Relaxed structures: Hf2ZrMoN4

In Hf2ZrMoN4 at 5 GPa, every Mo atom was replaced by Nb or W. Each began in the structure of Hf2ZrMoN4, and the atoms and the lattice relaxed at 5 GPa within its symmetry.

Hf2ZrNbN4 (P3m1), at 5 GPa, relaxed in PBEsol (Quantum ESPRESSO):
{"group": "P3m1", "cell": {"a": 3.051, "c": 11.342}, "sites": [["Hf", "1a", 0, 0, 0.0014], ["Hf", "1a", 0, 0, 0.2501], ["N", "1b", "1/3", "2/3", 0.3726], ["N", "1b", "1/3", "2/3", 0.8829], ["N", "1c", "2/3", "1/3", 0.1249], ["N", "1c", "2/3", "1/3", 0.6195], ["Nb", "1a", 0, 0, 0.4986], ["Zr", "1a", 0, 0, 0.75]]}

Hf2ZrWN4 (P3m1), at 5 GPa, relaxed in PBEsol (Quantum ESPRESSO):
{"group": "P3m1", "cell": {"a": 2.999, "c": 11.467}, "sites": [["Hf", "1a", 0, 0, 0.001], ["Hf", "1a", 0, 0, 0.2511], ["N", "1b", "1/3", "2/3", 0.3784], ["N", "1b", "1/3", "2/3", 0.8808], ["N", "1c", "2/3", "1/3", 0.1248], ["N", "1c", "2/3", "1/3", 0.6155], ["W", "1a", 0, 0, 0.4991], ["Zr", "1a", 0, 0, 0.7492]]}
